Computed properties of Ca3GaN (Pm-3m)

The starting structure is a calculated one from the Alexandria database (agm002537422).

The geometry is from r2SCAN (our DFT code, 500 eV cutoff) under symmetry constraints. Values from the hybrid HSE06 (our DFT code) follow a separate relaxation.

Computing times, on virtual CPUs of a shared AMD EPYC server
Method | k-points | One run
r2SCAN (our DFT code) | 8×8×8 | 24 s on 1 CPU
r2SCAN+D3(BJ) (VASP) | 8×8×8 | not given
HSE06 (our DFT code) | 7×7×7 | 34 s on 4 CPUs
One run is the wall time to compute the 5-atom cell from scratch, at fixed geometry with those k-points, plus any analysis of its bands, orbitals and charges, which differs between methods.

The plasma energy is the unscreened one, from the bands' slopes on the Fermi surface, which was sampled on a fine grid of its own, and not on the k-mesh. It is not the plasmon's energy, which is shifted by transitions between bands. Among metals that have been measured, Drude fits to optical data mostly come within 10% of such values for simple and noble metals. They are up to about 40% lower for transition metals and their compounds, and lower still for strongly correlated ones. The resistivity is only the part that phonons cause in a perfect, ordered crystal, by the Boltzmann equation with harmonic phonons and no thermal expansion. ABINIT's is scaled to our DFT code's PBEsol plasma energy. In tests, half of 74 compounds measured 1.1 to 2 times r2SCAN's value, or 1.2 to 2.1 times PBEsol's, in part from their defects. A quarter measured more, carbides often several times as much, and a few about a third less than was computed. HSE06 tends to make a metal's bands too wide and its moments too large, so a GGA is often nearer to measurement.

Formation energy (eV/atom): r2SCAN gives −0.710, HSE06 gives −0.555
Volume per atom (Å³): r2SCAN gives 22.83, HSE06 gives 23.12
Resistivity from phonons at 300 K (mean over directions), in μΩ cm: r2SCAN gives 36.8
Drude plasma energy (mean over directions), in eV: r2SCAN gives 3.65

It has no band gap in r2SCAN, and the states at the Fermi level are mainly Ga p. It has none in HSE06 either. In ABINIT, PBEsol gives a resistivity from phonons at 300 K (mean over directions) of 50.1 μΩ cm (while in our DFT code it gives 44.1 μΩ cm).

At 0 K, r2SCAN finds no imaginary vibration in a supercell of 135 atoms.

The crystal is cubic (Pm-3m). Its primitive cell in extended XYZ format, in Å:
5
Lattice="4.8507 0 0 0 4.8507 0 0 0 4.8507" pbc="T T T"
N 2.425 2.425 2.425
Ca 0 2.425 2.425
Ca 2.425 0 2.425
Ca 2.425 2.425 0
Ga 0 0 0